Relaxed structures: LiBSiO4

Biaxial strain was applied to LiBSiO4 in the (001) plane. Positive strain is tensile. The atoms and the rest of the lattice relaxed, so that the only stress is the imposed one.

LiBSiO4 (I-4), relaxed in PBEsol (VASP):
{"group": "I-4", "cell": {"a": 4.407, "c": 6.837}, "sites": [["B", "2d", 0, 0.5, 0.75], ["Li", "2b", 0, 0, 0.5], ["O", "8g", 0.1564, 0.2727, 0.8717], ["Si", "2a", 0, 0, 0]]}

LiBSiO4 (I-4), -0.8% biaxial strain in the (001) plane, relaxed in PBEsol (VASP):
{"group": "I-4", "cell": {"a": 4.372, "c": 6.886}, "sites": [["B", "2d", 0, 0.5, 0.75], ["Li", "2b", 0, 0, 0.5], ["O", "8g", 0.1586, 0.2726, 0.8714], ["Si", "2a", 0, 0, 0]]}

LiBSiO4 (I-4), +0.8% biaxial strain in the (001) plane, relaxed in PBEsol (VASP):
{"group": "I-4", "cell": {"a": 4.442, "c": 6.79}, "sites": [["B", "2d", 0, 0.5, 0.75], ["Li", "2b", 0, 0, 0.5], ["O", "8g", 0.1541, 0.2728, 0.872], ["Si", "2a", 0, 0, 0]]}

LiBSiO4 (I-4), +1.6% biaxial strain in the (001) plane, relaxed in PBEsol (VASP):
{"group": "I-4", "cell": {"a": 4.477, "c": 6.744}, "sites": [["B", "2d", 0, 0.5, 0.75], ["Li", "2b", 0, 0, 0.5], ["O", "8g", 0.1518, 0.2728, 0.8722], ["Si", "2a", 0, 0, 0]]}

LiBSiO4 (I-4), +1.6% biaxial strain in the (001) plane, other dimensions held, relaxed in PBEsol (VASP):
{"group": "I-4", "cell": {"a": 4.477, "c": 6.837}, "sites": [["B", "2d", 0, 0.5, 0.75], ["Li", "2b", 0, 0, 0.5], ["O", "8g", 0.1497, 0.2725, 0.8721], ["Si", "2a", 0, 0, 0]]}
